Relaxed structures: V2Ta3Nb2C7

A uniaxial stress strained V2Ta3Nb2C7 along [0001]. Positive strain is tensile. The atoms and the rest of the lattice relaxed, so that the only stress is the imposed one.

V2Ta3Nb2C7 (R3m), relaxed in PBEsol (VASP):
{"group": "R3m", "cell": {"a": 3.097, "c": 52.501}, "sites": [["C", "3a", 0, 0, 0.075], ["C", "3a", 0, 0, 0.2109], ["C", "3a", 0, 0, 0.359], ["C", "3a", 0, 0, 0.5005], ["C", "3a", 0, 0, 0.6426], ["C", "3a", 0, 0, 0.7853], ["C", "3a", 0, 0, 0.9267], ["Nb", "3a", 0, 0, 0.0005], ["Nb", "3a", 0, 0, 0.7174], ["Ta", "3a", 0, 0, 0.1429], ["Ta", "3a", 0, 0, 0.2852], ["Ta", "3a", 0, 0, 0.5682], ["V", "3a", 0, 0, 0.4295], ["V", "3a", 0, 0, 0.8562]]}

V2Ta3Nb2C7 (R3m), +0.8% uniaxial strain along [0001], relaxed in r2SCAN (VASP):
{"group": "R3m", "cell": {"a": 3.111, "c": 53.286}, "sites": [["C", "3a", 0, 0, 0.0733], ["C", "3a", 0, 0, 0.2145], ["C", "3a", 0, 0, 0.3576], ["C", "3a", 0, 0, 0.4997], ["C", "3a", 0, 0, 0.6411], ["C", "3a", 0, 0, 0.7887], ["C", "3a", 0, 0, 0.9251], ["Nb", "3a", 0, 0, 0.2827], ["Nb", "3a", 0, 0, 0.9996], ["Ta", "3a", 0, 0, 0.4317], ["Ta", "3a", 0, 0, 0.7147], ["Ta", "3a", 0, 0, 0.857], ["V", "3a", 0, 0, 0.1437], ["V", "3a", 0, 0, 0.5705]]}

V2Ta3Nb2C7 (R3m), +0.8% uniaxial strain along [0001], relaxed in PBEsol (VASP):
{"group": "R3m", "cell": {"a": 3.09, "c": 52.92}, "sites": [["C", "3a", 0, 0, 0.0733], ["C", "3a", 0, 0, 0.2147], ["C", "3a", 0, 0, 0.3574], ["C", "3a", 0, 0, 0.4995], ["C", "3a", 0, 0, 0.641], ["C", "3a", 0, 0, 0.789], ["C", "3a", 0, 0, 0.925], ["Nb", "3a", 0, 0, 0.2827], ["Nb", "3a", 0, 0, 0.9995], ["Ta", "3a", 0, 0, 0.4317], ["Ta", "3a", 0, 0, 0.7148], ["Ta", "3a", 0, 0, 0.8571], ["V", "3a", 0, 0, 0.1438], ["V", "3a", 0, 0, 0.5704]]}

V2Ta3Nb2C7 (R3m), +1.6% uniaxial strain along [0001], relaxed in r2SCAN (VASP):
{"group": "R3m", "cell": {"a": 3.105, "c": 53.709}, "sites": [["C", "3a", 0, 0, 0.0733], ["C", "3a", 0, 0, 0.2145], ["C", "3a", 0, 0, 0.3576], ["C", "3a", 0, 0, 0.4996], ["C", "3a", 0, 0, 0.6411], ["C", "3a", 0, 0, 0.7887], ["C", "3a", 0, 0, 0.9252], ["Nb", "3a", 0, 0, 0.2828], ["Nb", "3a", 0, 0, 0.9996], ["Ta", "3a", 0, 0, 0.4316], ["Ta", "3a", 0, 0, 0.7148], ["Ta", "3a", 0, 0, 0.857], ["V", "3a", 0, 0, 0.1437], ["V", "3a", 0, 0, 0.5705]]}

V2Ta3Nb2C7 (R3m), +1.6% uniaxial strain along [0001], relaxed in PBEsol (VASP):
{"group": "R3m", "cell": {"a": 3.083, "c": 53.34}, "sites": [["C", "3a", 0, 0, 0.075], ["C", "3a", 0, 0, 0.211], ["C", "3a", 0, 0, 0.359], ["C", "3a", 0, 0, 0.5005], ["C", "3a", 0, 0, 0.6426], ["C", "3a", 0, 0, 0.7853], ["C", "3a", 0, 0, 0.9267], ["Nb", "3a", 0, 0, 0.0006], ["Nb", "3a", 0, 0, 0.7172], ["Ta", "3a", 0, 0, 0.1429], ["Ta", "3a", 0, 0, 0.2851], ["Ta", "3a", 0, 0, 0.5684], ["V", "3a", 0, 0, 0.4296], ["V", "3a", 0, 0, 0.8562]]}

V2Ta3Nb2C7 (R3m), +2.4% uniaxial strain along [0001], relaxed in r2SCAN (VASP):
{"group": "R3m", "cell": {"a": 3.098, "c": 54.132}, "sites": [["C", "3a", 0, 0, 0.0732], ["C", "3a", 0, 0, 0.2145], ["C", "3a", 0, 0, 0.3576], ["C", "3a", 0, 0, 0.4996], ["C", "3a", 0, 0, 0.6411], ["C", "3a", 0, 0, 0.7887], ["C", "3a", 0, 0, 0.9252], ["Nb", "3a", 0, 0, 0.2829], ["Nb", "3a", 0, 0, 0.9995], ["Ta", "3a", 0, 0, 0.4315], ["Ta", "3a", 0, 0, 0.7149], ["Ta", "3a", 0, 0, 0.857], ["V", "3a", 0, 0, 0.1438], ["V", "3a", 0, 0, 0.5704]]}

V2Ta3Nb2C7 (R3m), +2.4% uniaxial strain along [0001], relaxed in PBEsol (VASP):
{"group": "R3m", "cell": {"a": 3.077, "c": 53.76}, "sites": [["C", "3a", 0, 0, 0.0749], ["C", "3a", 0, 0, 0.211], ["C", "3a", 0, 0, 0.3589], ["C", "3a", 0, 0, 0.5005], ["C", "3a", 0, 0, 0.6426], ["C", "3a", 0, 0, 0.7853], ["C", "3a", 0, 0, 0.9267], ["Nb", "3a", 0, 0, 0.0007], ["Nb", "3a", 0, 0, 0.7171], ["Ta", "3a", 0, 0, 0.1429], ["Ta", "3a", 0, 0, 0.2851], ["Ta", "3a", 0, 0, 0.5685], ["V", "3a", 0, 0, 0.4297], ["V", "3a", 0, 0, 0.8561]]}

V2Ta3Nb2C7 (R3m), +2.4% uniaxial strain along [0001], other dimensions held, relaxed in r2SCAN (VASP):
{"group": "R3m", "cell": {"a": 3.117, "c": 54.132}, "sites": [["C", "3a", 0, 0, 0.0732], ["C", "3a", 0, 0, 0.2144], ["C", "3a", 0, 0, 0.3577], ["C", "3a", 0, 0, 0.4997], ["C", "3a", 0, 0, 0.6412], ["C", "3a", 0, 0, 0.7886], ["C", "3a", 0, 0, 0.9252], ["Nb", "3a", 0, 0, 0.2829], ["Nb", "3a", 0, 0, 0.9996], ["Ta", "3a", 0, 0, 0.4316], ["Ta", "3a", 0, 0, 0.7148], ["Ta", "3a", 0, 0, 0.857], ["V", "3a", 0, 0, 0.1437], ["V", "3a", 0, 0, 0.5705]]}

V2Ta3Nb2C7 (R3m), +2.4% uniaxial strain along [0001], other dimensions held, relaxed in PBEsol (VASP):
{"group": "R3m", "cell": {"a": 3.097, "c": 53.76}, "sites": [["C", "3a", 0, 0, 0.0732], ["C", "3a", 0, 0, 0.2147], ["C", "3a", 0, 0, 0.3575], ["C", "3a", 0, 0, 0.4995], ["C", "3a", 0, 0, 0.6411], ["C", "3a", 0, 0, 0.7889], ["C", "3a", 0, 0, 0.9251], ["Nb", "3a", 0, 0, 0.2829], ["Nb", "3a", 0, 0, 0.9994], ["Ta", "3a", 0, 0, 0.4315], ["Ta", "3a", 0, 0, 0.7149], ["Ta", "3a", 0, 0, 0.8571], ["V", "3a", 0, 0, 0.1438], ["V", "3a", 0, 0, 0.5704]]}
